Crystal record: Fe2Pd12ZnHg (I4/mmm)

Fe2Pd12ZnHg was built from FePd6Zn (P4/mmm) by replacing 50% of the Zn by Hg in an ordered pattern.

VASP relaxed the cell in r2SCAN, with PBE PAW potentials (Fe, Zn, Pd, Hg), a 450 eV cutoff, Gaussian smearing of 0.1 eV. A copy was also relaxed with PBEsol (VASP) and the machine-learned potential PET-OMat-S.

Computing times, on virtual CPUs of a shared AMD EPYC server
Method | k-points | One run
r2SCAN (VASP) | 6×6×6 | not given
PBEsol (VASP) | 6×6×6 | not given
r2SCAN-L (VASP) | 6×6×6 | not given
PET-OMat-S | n/a | under 1 s on 1 CPU
PBEsol+DMFT (w2dynamics) | 6×6×6 | 22 min on 16 CPUs
One run is the wall time to compute the 16-atom cell from scratch, at fixed geometry with those k-points, plus any analysis of its bands, orbitals and charges, which differs between methods. DMFT's k-points and times are for primitive cells, which can have fewer atoms, and one run covers its bands and all the iterations of its loop.

r2SCAN tends to overstate a metal's moments. Bulk Fe2Pd12ZnHg was computed with parallel spins. At its relaxed geometry under PBEsol, one antiparallel start ends about 160 meV per magnetic atom higher, and no other order was tried.

The crystal is tetragonal (I4/mmm). Its primitive cell in POSCAR format:
Fe2Pd12ZnHg
1.0
3.9278 -3.9278 0
3.9278 3.9278 0
-3.9278 0 7.7452
Fe Hg Zn Pd
2 1 1 12
Direct
0.0006 0.0006 0.0012
0.4994 0.4994 0.9988
0.25 0.25 0.5
0.75 0.75 0.5
0 0.5 0
0.5 0 0
0.25 0.75 0.5
0.75 0.25 0.5
0.3736 0.8664 0.24
0.8664 0.3736 0.24
0.6336 0.1264 0.76
0.1264 0.6336 0.76
0.8664 0.8664 0.24
0.3736 0.3736 0.24
0.1264 0.1264 0.76
0.6336 0.6336 0.76

At 0 K, PET-OMat-S finds no imaginary vibration in a supercell of 64 atoms. Its r2SCAN energy of mixing from FePd6Zn and FePd6Hg in the P4/mmm structure is +8 meV/atom.

Method | Formation energy (eV/atom) | Spin moment per atom (μB) | Volume per atom (Å³) | Bulk modulus (GPa)
r2SCAN | −0.192 | 0.61 | 14.94 | n/a
PBEsol | −0.152 | 0.52 | 14.48 | n/a
PET-OMat-S | −0.164 | n/a | 15.24 | 146

It has no band gap in r2SCAN, and the states at the Fermi level are mainly Pd d. Dynamical mean-field theory (PBEsol+DMFT in w2dynamics; U = 6.6 eV and J = 0.82 eV on Fe d; U = 5.1 eV and J = 0.7 eV on Pd d) describes the paramagnet at 600 K. Such results depend on U and J. The paramagnet is a metal whose carriers scatter strongly off the large moments of Fe, so no mass enhancement is given. It has unscreened d moments of up to 2.9 μB.